Relaxed structures: AgCrSe2

In AgCrSe2, the spins of the Cr atoms were started parallel, alternating in sign from one plane of Cr to the next, or absent. The atoms, the lattice and the sizes of the moments relaxed in each state.

AgCrSe2 (R3m), spins ferromagnetic, relaxed in PBEsol (VASP):
{"group": "R3m", "cell": {"a": 3.683, "c": 20.678}, "sites": [["Ag", "3a", 0, 0, 0.85], ["Cr", "3a", 0, 0, 0.9996], ["Se", "3a", 0, 0, 0.2657], ["Se", "3a", 0, 0, 0.729]]}

AgCrSe2 (R3m), spins alternating (0001) planes, relaxed in PBEsol (VASP):
{"group": "R3m", "cell": {"a": 3.68, "c": 20.688}, "sites": [["Ag", "3a", 0, 0, 0.8499], ["Cr", "3a", 0, 0, 0.9996], ["Se", "3a", 0, 0, 0.2657], ["Se", "3a", 0, 0, 0.7289]]}

AgCrSe2 (started in R3m), spins alternating (10-10) planes, relaxed in PBEsol (VASP):
{"group": "Cm", "cell": {"a": 6.223, "b": 3.672, "c": 7.306, "beta": 106.76}, "sites": [["Ag", "2a", 0.1527, 0, 0.4524], ["Cr", "2a", 0.4995, 0.5, 0.0014], ["Se", "2a", 0.2315, 0.5, 0.2038], ["Se", "2a", 0.2721, 0, 0.8098]]}

AgCrSe2 (started in R3m), spins alternating (10-11) planes, relaxed in PBEsol (VASP):
{"group": "Cm", "cell": {"a": 14.135, "b": 3.676, "c": 6.217, "beta": 98.25}, "sites": [["Ag", "2a", 0.2738, 0, 0.4262], ["Ag", "2a", 0.2738, 0.5, 0.9264], ["Cr", "2a", 0.4993, 0, 0.4989], ["Cr", "2a", 0.4993, 0.5, 0.9989], ["Se", "2a", 0.0951, 0, 0.3677], ["Se", "2a", 0.0951, 0.5, 0.8677], ["Se", "2a", 0.398, 0.5, 0.6292], ["Se", "2a", 0.3981, 0, 0.1292]]}

AgCrSe2 (R3m), no spin, relaxed in PBEsol (VASP):
{"group": "R3m", "cell": {"a": 3.186, "c": 24.06}, "sites": [["Ag", "3a", 0, 0, 0.1597], ["Cr", "3a", 0, 0, 0.9976], ["Se", "3a", 0, 0, 0.2676], ["Se", "3a", 0, 0, 0.7309]]}
